Computed properties of Au3AgSn4 (P2/m)

This crystal was built from Au3CuSn4 (P2/m; itself made from AuSn by substitution) by replacing Cu by Ag.

Method
VASP relaxed the cell in PBE, with PBE PAW potentials (Ag, Sn_d, Au), a 500 eV cutoff, Gaussian smearing of 0.1 eV. A copy was also relaxed with the machine-learned potential PET-OMat-S.

Computing times, on virtual CPUs of a shared server
Method | k-points | One run
PBE (VASP) | 7×9×5 | 2.7 min on 6 CPUs
PET-OMat-S | n/a | under 1 s on 1 CPU
One run is the wall time to compute the 8-atom cell from scratch, at fixed geometry with those k-points, plus any analysis of its bands, orbitals and charges, which differs between methods.

The density of states is a broadened average over interpolated bands, and can be 20% or more from the value at the Fermi level itself.

Structure
data_Au3AgSn4
_symmetry_space_group_name_H-M 'P2/m'
_symmetry_Int_Tables_number 10
_cell_length_a 5.663
_cell_length_b 4.381
_cell_length_c 7.692
_cell_angle_alpha 90
_cell_angle_beta 90.05
_cell_angle_gamma 90
loop_
_atom_site_label
_atom_site_fract_x
_atom_site_fract_y
_atom_site_fract_z
Ag1 0.5 0.5 0
Sn1 0.2457 0.5 0.6683
Sn2 0.2414 0 0.1708
Au1 0.5 0 0.5
Au2 0 0 0.5
Au3 0 0.5 0

Properties
Property | PBE | PET-OMat-S
Formation energy (eV/atom) | −0.141 | −0.161
Volume per atom (Å³) | 23.86 | 23.96
Bulk modulus (GPa) | n/a | 69
Density of states at E_F (states/eV per atom) | 0.37 | n/a

It has no band gap in PBE.

Stability
At 0 K, PET-OMat-S finds no imaginary vibration in a supercell of 32 atoms.